Relaxed structures: TiCuAl6

One point defect at a time was put into TiCuAl6: Ti vacancy; Cu-on-Ti antisite; C interstitial. The perfect cell has 32 atoms. Its lattice was held, and the atoms relaxed.

TiCuAl6 (Cmmm), relaxed in r2SCAN:
{"group": "Cmmm", "cell": {"a": 5.553, "b": 8.125, "c": 5.427}, "sites": [["Al", "2b", 0, 0.5, 0], ["Al", "2d", 0, 0, 0.5], ["Al", "8m", 0.25, 0.25, 0.2471], ["Cu", "2c", 0, 0.5, 0.5], ["Ti", "2a", 0, 0, 0]]}

TiCuAl6 (Cmmm), relaxed in PBEsol:
{"group": "Cmmm", "cell": {"a": 5.553, "b": 8.118, "c": 5.426}, "sites": [["Al", "2b", 0, 0.5, 0], ["Al", "2d", 0, 0, 0.5], ["Al", "8m", 0.25, 0.25, 0.2471], ["Cu", "2c", 0, 0.5, 0.5], ["Ti", "2a", 0, 0, 0]]}

TiCuAl6 (Cmmm), relaxed in r2SCAN+rVV10:
{"group": "Cmmm", "cell": {"a": 5.544, "b": 8.111, "c": 5.42}, "sites": [["Al", "2b", 0, 0.5, 0], ["Al", "2d", 0, 0, 0.5], ["Al", "8m", 0.25, 0.25, 0.2472], ["Cu", "2c", 0, 0.5, 0.5], ["Ti", "2a", 0, 0, 0]]}

A neutral Ti vacancy in TiCuAl6 (Cmmm), 32-atom cell, relaxed in r2SCAN:
{"group": "Fmmm", "cell": {"a": 10.854, "b": 11.106, "c": 16.25}, "sites": [["Al", "8f", 0.25, 0.25, 0.25], ["Al", "8g", 0.2433, 0, 0], ["Al", "8h", 0, 0.2487, 0.5], ["Al", "8i", 0, 0, 0.2486], ["Al", "32p", 0.1235, 0.1236, 0.3753], ["Al", "32p", 0.1256, 0.1242, 0.1233], ["Cu", "8d", 0.25, 0, 0.25], ["Cu", "8e", 0.25, 0.25, 0], ["Ti", "4b", 0, 0, 0.5], ["Ti", "8c", 0, 0.25, 0.25]]}

A neutral Ti vacancy in TiCuAl6 (Cmmm), 32-atom cell, relaxed in PBEsol:
{"group": "Fmmm", "cell": {"a": 10.851, "b": 11.105, "c": 16.235}, "sites": [["Al", "8f", 0.25, 0.25, 0.25], ["Al", "8g", 0.2433, 0, 0], ["Al", "8h", 0, 0.2484, 0.5], ["Al", "8i", 0, 0, 0.2484], ["Al", "32p", 0.1234, 0.1234, 0.3752], ["Al", "32p", 0.1255, 0.1244, 0.1233], ["Cu", "8d", 0.25, 0, 0.25], ["Cu", "8e", 0.25, 0.25, 0], ["Ti", "4b", 0, 0, 0.5], ["Ti", "8c", 0, 0.25, 0.25]]}

A neutral Ti vacancy in TiCuAl6 (Cmmm), 32-atom cell, relaxed in r2SCAN+rVV10:
{"group": "Fmmm", "cell": {"a": 10.84, "b": 11.088, "c": 16.221}, "sites": [["Al", "8f", 0.25, 0.25, 0.25], ["Al", "8g", 0.2432, 0, 0], ["Al", "8h", 0, 0.2489, 0.5], ["Al", "8i", 0, 0, 0.2487], ["Al", "32p", 0.1235, 0.1236, 0.3754], ["Al", "32p", 0.1255, 0.1242, 0.1233], ["Cu", "8d", 0.25, 0, 0.25], ["Cu", "8e", 0.25, 0.25, 0], ["Ti", "4b", 0, 0, 0.5], ["Ti", "8c", 0, 0.25, 0.25]]}

A neutral Cu-on-Ti antisite in TiCuAl6 (Cmmm), 32-atom cell, relaxed in r2SCAN:
{"group": "Fmmm", "cell": {"a": 10.854, "b": 11.106, "c": 16.25}, "sites": [["Al", "8f", 0.25, 0.25, 0.25], ["Al", "8g", 0.2466, 0, 0], ["Al", "8h", 0, 0.2498, 0], ["Al", "8i", 0, 0, 0.2497], ["Al", "32p", 0.124, 0.124, 0.3758], ["Al", "32p", 0.1251, 0.1246, 0.1235], ["Cu", "4a", 0, 0, 0], ["Cu", "8d", 0.25, 0, 0.25], ["Cu", "8e", 0.25, 0.25, 0], ["Ti", "4b", 0, 0, 0.5], ["Ti", "8c", 0, 0.25, 0.25]]}

A neutral Cu-on-Ti antisite in TiCuAl6 (Cmmm), 32-atom cell, relaxed in PBEsol:
{"group": "Fmmm", "cell": {"a": 10.851, "b": 11.105, "c": 16.235}, "sites": [["Al", "8f", 0.25, 0.25, 0.25], ["Al", "8g", 0.2469, 0, 0], ["Al", "8h", 0, 0.2496, 0.5], ["Al", "8i", 0, 0, 0.2492], ["Al", "32p", 0.1239, 0.1238, 0.3756], ["Al", "32p", 0.1252, 0.1248, 0.1236], ["Cu", "4a", 0, 0, 0], ["Cu", "8d", 0.25, 0, 0.25], ["Cu", "8e", 0.25, 0.25, 0], ["Ti", "4b", 0, 0, 0.5], ["Ti", "8c", 0, 0.25, 0.25]]}

A neutral Cu-on-Ti antisite in TiCuAl6 (Cmmm), 32-atom cell, relaxed in r2SCAN+rVV10:
{"group": "Fmmm", "cell": {"a": 10.84, "b": 11.088, "c": 16.221}, "sites": [["Al", "8f", 0.25, 0.25, 0.25], ["Al", "8g", 0.2466, 0, 0], ["Al", "8h", 0, 0.2497, 0], ["Al", "8i", 0, 0, 0.2497], ["Al", "32p", 0.1241, 0.1241, 0.3758], ["Al", "32p", 0.1251, 0.1246, 0.1235], ["Cu", "4a", 0, 0, 0], ["Cu", "8d", 0.25, 0, 0.25], ["Cu", "8e", 0.25, 0.25, 0], ["Ti", "4b", 0, 0, 0.5], ["Ti", "8c", 0, 0.25, 0.25]]}

A neutral C interstitial in TiCuAl6 (Cmmm), 32-atom cell, relaxed in r2SCAN:
{"group": "Fmm2", "cell": {"a": 10.854, "b": 11.106, "c": 16.25}, "sites": [["Al", "4a", 0, 0, 0.2528], ["Al", "4a", 0, 0, 0.748], ["Al", "8b", 0.25, 0.25, 0.2495], ["Al", "8c", 0, 0.2438, 0.0012], ["Al", "8d", 0.2472, 0, 0.0002], ["Al", "16e", 0.1253, 0.1252, 0.8733], ["Al", "16e", 0.1262, 0.1247, 0.1253], ["Al", "16e", 0.1281, 0.1256, 0.6233], ["Al", "16e", 0.1306, 0.1258, 0.3736], ["C", "4a", 0, 0, 0.3926], ["Cu", "4a", 0, 0, 0.52], ["Cu", "4a", 0, 0, 0.9976], ["Cu", "8c", 0, 0.2389, 0.7452], ["Ti", "8b", 0.25, 0.25, 0.498], ["Ti", "8d", 0.2455, 0, 0.7469]]}

A neutral C interstitial in TiCuAl6 (Cmmm), 32-atom cell, relaxed in PBEsol:
{"group": "Fmm2", "cell": {"a": 10.851, "b": 11.105, "c": 16.235}, "sites": [["Al", "4a", 0, 0, 0.2525], ["Al", "4a", 0, 0, 0.7481], ["Al", "8b", 0.25, 0.25, 0.2492], ["Al", "8c", 0, 0.2458, 0.0008], ["Al", "8d", 0.2489, 0, 0.9997], ["Al", "16e", 0.1255, 0.1251, 0.8733], ["Al", "16e", 0.1261, 0.1247, 0.1246], ["Al", "16e", 0.1281, 0.1257, 0.6238], ["Al", "16e", 0.1303, 0.1262, 0.3733], ["C", "4a", 0, 0, 0.3962], ["Cu", "4a", 0, 0, 0.5214], ["Cu", "4a", 0, 0, 0.9973], ["Cu", "8c", 0, 0.2412, 0.7453], ["Ti", "8b", 0.25, 0.25, 0.4978], ["Ti", "8d", 0.2465, 0, 0.747]]}

A neutral C interstitial in TiCuAl6 (Cmmm), 32-atom cell, relaxed in r2SCAN+rVV10:
{"group": "Fmm2", "cell": {"a": 10.84, "b": 11.088, "c": 16.221}, "sites": [["Al", "4a", 0, 0, 0.2528], ["Al", "4a", 0, 0, 0.748], ["Al", "8b", 0.25, 0.25, 0.2495], ["Al", "8c", 0, 0.2441, 0.0011], ["Al", "8d", 0.2475, 0, 0.0001], ["Al", "16e", 0.1253, 0.1251, 0.8733], ["Al", "16e", 0.1261, 0.1247, 0.1252], ["Al", "16e", 0.128, 0.1256, 0.6234], ["Al", "16e", 0.1306, 0.1261, 0.3735], ["C", "4a", 0, 0, 0.3927], ["Cu", "4a", 0, 0, 0.52], ["Cu", "4a", 0, 0, 0.9978], ["Cu", "8c", 0, 0.2393, 0.7452], ["Ti", "8b", 0.25, 0.25, 0.4981], ["Ti", "8d", 0.2455, 0, 0.7469]]}
